Crystal record: Zn4Si (Im-3m)

Zn4Si was derived from Au4Si (Im-3m) by replacing Au by Zn.

Method
r2SCAN: meta-GGA DFT (our DFT code), gave the structure
HSE06: hybrid DFT (our DFT code), relaxed for itself
PBEsol: plane-wave DFT (our DFT code), relaxed for itself
PET-MAD-S 1.6: machine-learned potential, relaxed for itself

Computing times, on virtual CPUs of a shared AMD EPYC server
Method | k-points | One run
r2SCAN (our DFT code) | 10×10×10 | 27 s on 1 CPU
r2SCAN (VASP) | 10×10×10 | not given
PBEsol (our DFT code) | 10×10×10 | 11 s on 1 CPU
r2SCAN+SOC (our DFT code) | 10×10×10 | 2.3 min on 2 CPUs
HISS (our DFT code) | 10×10×10 | 35 s on 8 CPUs
HSE06 (our DFT code) | 10×10×10 | 34 s on 8 CPUs
PET-MAD-S 1.6 | n/a | under 1 s on 1 CPU
One run is the wall time to compute the 5-atom cell from scratch, at fixed geometry with those k-points, plus any analysis of its bands, orbitals and charges, which differs between methods.

A machine-learned potential finds that this structure, once disturbed, distorts and gains at least 129 meV per atom. HSE06 tends to make a metal's bands too wide and its moments too large, so a GGA is often nearer to measurement. The density of states is a broadened average over interpolated bands, and can be 20% or more from the value at the Fermi level itself.

Properties
Property | r2SCAN | HSE06 | PBEsol | PET-MAD-S 1.6
Formation energy (eV/atom) | 0.323 | 0.334 | 0.309 | 0.388
Volume per atom (Å³) | 17.63 | 18.64 | 17.44 | 17.68
Bulk modulus (GPa) | n/a | n/a | 67 | 71
Density of states at E_F (states/eV per atom) | 0.29 | 0.28 | 0.31 | n/a
Shear modulus (GPa) | n/a | n/a | 23 | 15
Highest phonon at Γ (cm⁻¹) | n/a | 351 | 378 | 364

It has no band gap in r2SCAN, and the states at the Fermi level are mainly Zn p and Zn s. It has none in HISS or HSE06 either.

Stability
At 0 K, PBEsol finds no imaginary vibration at the zone centre, though HSE06 finds a vibration that is very soft or unstable. In r2SCAN it is unstable against its elements.

Structure
The crystal is cubic (Im-3m). Its primitive cell in fractional coordinates:
a, b, c = 4.856, 4.856, 4.856 Å; α, β, γ = 109.47°, 109.47°, 109.47°
Si 0 0 0
Zn 0.5 0.5 0.5
Zn 0.5 0 0
Zn 0 0 0.5
Zn 0 0.5 0